Relaxed structures: CaCO3

One point defect at a time was put into CaCO3: C vacancy; O vacancy; Ca vacancy. The perfect cell has 40 atoms. Its lattice was held, and the atoms relaxed.

A neutral C vacancy in CaCO3 (R-3c), 40-atom cell, relaxed in r2SCAN (VASP):
39
Lattice="0 5.7979 5.653 -5.0212 2.899 -5.653 -5.0212 -2.899 5.653" pbc="T T T"
O -5.048 3.138 -1.702
O -6.293 2.525 -1.249
O -3.946 2.355 -1.145
Ca -5.169 0.39 -0.163
Ca -2.739 4.254 -0.074
Ca -7.368 4.262 0.049
O -5.314 4.551 1.235
O -3.312 0.489 1.355
C -4.9 5.777 1.357
O -3.631 6.004 1.359
O -5.736 6.754 1.418
O -8.153 0.381 1.476
O -1.186 1.186 1.462
C -2.452 1.436 1.471
C -7.582 1.538 1.516
O -8.293 2.616 1.492
O -6.293 1.605 1.559
O -2.83 2.665 1.658
Ca -0.295 3.082 2.6
Ca -7.386 -1.376 2.848
Ca -4.888 2.869 2.946
O -7.041 5.364 4.112
O -6.891 3.124 4.188
O -8.898 4.098 4.188
C -7.599 4.198 4.156
O -3.821 4.573 4.226
O -4.351 -1.194 4.285
O -6.208 0.047 4.348
C -4.923 -0.032 4.307
O -4.199 1.037 4.264
O -1.995 3.258 4.313
C -2.538 4.437 4.277
O -1.775 5.481 4.251
Ca -9.924 5.661 5.679
O -5.816 1.976 6.896
C -5.041 3.019 6.924
O -3.759 2.856 6.968
O -5.553 4.205 6.957
Ca -2.588 4.399 8.367

A neutral C vacancy in CaCO3 (R-3c), 40-atom cell, relaxed in PBEsol (VASP):
39
Lattice="0 5.7815 5.6185 -5.007 2.8908 -5.6185 -5.007 -2.8908 5.6185" pbc="T T T"
O -5.033 3.104 -1.702
O -3.931 2.327 -1.151
O -6.271 2.507 -1.237
Ca -5.115 0.38 -0.136
Ca -2.713 4.195 -0.065
Ca -7.37 4.236 0.011
O -5.39 4.565 1.248
O -3.237 0.425 1.344
O -3.618 5.916 1.348
O -8.138 0.372 1.441
C -4.901 5.766 1.35
O -5.679 6.794 1.415
O -1.169 1.29 1.464
C -2.455 1.441 1.475
C -7.551 1.523 1.501
O -8.251 2.614 1.487
O -6.26 1.574 1.557
O -2.932 2.637 1.654
Ca -7.391 -1.383 2.797
Ca -4.933 2.905 2.94
O -6.94 5.337 4.089
O -4.22 1.072 4.217
O -6.921 3.089 4.187
O -8.873 4.182 4.182
C -7.569 4.205 4.152
C -2.518 4.415 4.243
O -3.805 4.537 4.223
O -1.766 5.472 4.19
O -4.305 -1.167 4.259
O -6.204 0.02 4.289
C -4.913 -0.02 4.26
O -1.956 3.243 4.28
Ca -9.941 5.708 5.65
O -5.802 1.945 6.845
O -3.741 2.826 6.932
C -5.026 2.994 6.881
O -5.54 4.179 6.915
Ca -5.247 0.23 8.23
Ca -2.557 4.344 8.33

A neutral O vacancy in CaCO3 (R-3c), 40-atom cell, relaxed in r2SCAN (VASP):
39
Lattice="0 5.7979 5.653 -5.0212 2.899 -5.653 -5.0212 -2.899 5.653" pbc="T T T"
O -4.417 1.852 -1.413
O -6.356 2.979 -1.406
C -5.064 2.973 -1.413
O -4.424 4.095 -1.421
Ca -0.012 0.006 0.027
Ca -2.543 4.365 -0.027
O -8.186 0.346 1.445
O -3.117 0.339 1.37
C -7.543 1.469 1.413
O -6.249 1.464 1.381
C -2.489 1.467 1.409
O -8.191 2.591 1.413
O -3.146 2.577 1.405
O -5.705 4.677 1.374
C -5.047 5.788 1.417
O -5.68 6.912 1.421
O -1.198 1.482 1.452
O -3.756 5.768 1.456
Ca -5.021 2.913 2.8
Ca -0.063 3.016 2.848
Ca -2.509 -1.413 2.853
Ca -2.52 7.203 2.852
O -4.404 -1.142 4.232
C -5.041 -0.02 4.223
O -4.387 1.093 4.181
O -6.851 3.243 4.247
C -2.363 4.092 4.24
O -1.762 5.252 4.16
O -6.862 5.477 4.226
O -6.333 -0.016 4.254
O -3.668 4.152 4.319
O -8.795 4.346 4.299
C -7.504 4.356 4.256
Ca -2.581 1.562 5.632
Ca -4.978 5.784 5.628
O -5.672 1.805 6.975
C -5.036 2.924 7.066
O -5.681 4.042 7.066
O -3.748 2.915 7.158

A neutral Ca vacancy in CaCO3 (R-3c), 40-atom cell, spin-polarized, relaxed in r2SCAN (VASP):
{"group": "R-3", "cell": {"a": 10.042, "c": 16.959}, "sites": [["C", "6c", 0, 0, 0.2515], ["C", "18f", 0.0044, 0.5038, 0.2475], ["Ca", "3b", 0, 0, 0.5], ["Ca", "9d", 0, 0.5, 0.5], ["Ca", "9e", 0, 0.5, 0], ["O", "18f", 0.0028, 0.8728, 0.7482], ["O", "18f", 0.0061, 0.633, 0.2479], ["O", "18f", 0.0374, 0.1991, 0.5856], ["O", "18f", 0.0441, 0.8306, 0.0918]]}
